Computed properties of In3GaSe2S2 (Pm)

In3GaSe2S2 was derived from In3GaSe4 (Pm; itself made from InSe by substitution) by replacing 50% of the Se by S in an ordered pattern.

How was it computed?
We optimised the atoms and lattice with plane-wave PBE+D3(BJ), keeping the symmetry. We then ran the hybrid HSE06+D3(BJ)-ATM on the result. For comparison we relaxed it with the machine-learned potential PET-OMat-S+D3(BJ).

Computing times, on virtual CPUs of a shared Intel Xeon (Granite Rapids) server
Method | k-points | One run
PBE+D3(BJ) | 4×7×3 | 92 s on 1 CPU
r2SCAN+D3(BJ) | 4×7×3 | 81 s on 1 CPU
HSE06+D3(BJ)-ATM | 2×4×2 | 1.9 min on 4 CPUs
PET-OMat-S+D3(BJ) | n/a | under 1 s on 1 CPU
One run is the wall time to compute the 8-atom cell from scratch, at fixed geometry with those k-points, plus any analysis of its bands, orbitals and charges, which differs between methods.

The formation energy's elemental references include the S8 molecule.

Where are the atoms?
The crystal is monoclinic (Pm). Its primitive cell in fractional coordinates:
a, b, c = 6.73, 3.877, 8.455 Å; α, β, γ = 90°, 106.2°, 90°
Ga 0.6157 0.5 0.3421
S 0.6102 0 0.8658
S 0.8115 0 0.4622
Se 0.1107 0.5 0.8305
Se 0.3553 0.5 0.4989
In 0.1166 0 0.3361
In 0.9944 0 0.9943
In 0.501 0.5 0.0162

What is known of its stability?
At 0 K, PBE+D3(BJ) finds no imaginary vibration at the zone centre. Its PBE+D3(BJ) energy of mixing from In3GaSe4 and In3GaS4 in the Pm structure is +5 meV/atom.

What does the calculation predict?
Property | Method and value
Band gap (eV) | PBE+D3(BJ) gives 0.54, HSE06+D3(BJ)-ATM gives 1.32
Formation energy (eV/atom) | PBE+D3(BJ) gives −0.546, PET-OMat-S+D3(BJ) gives −0.550
Volume per atom (Å³) | PBE+D3(BJ) gives 26.48, PET-OMat-S+D3(BJ) gives 26.48
Bulk modulus (GPa) | PBE+D3(BJ) gives 29, PET-OMat-S+D3(BJ) gives 29

In PBE+D3(BJ) the gap is direct; the valence edge is mainly S p and Se p. r2SCAN+D3(BJ) in a DFT program disagrees on the formation energy, giving −0.703 eV/atom.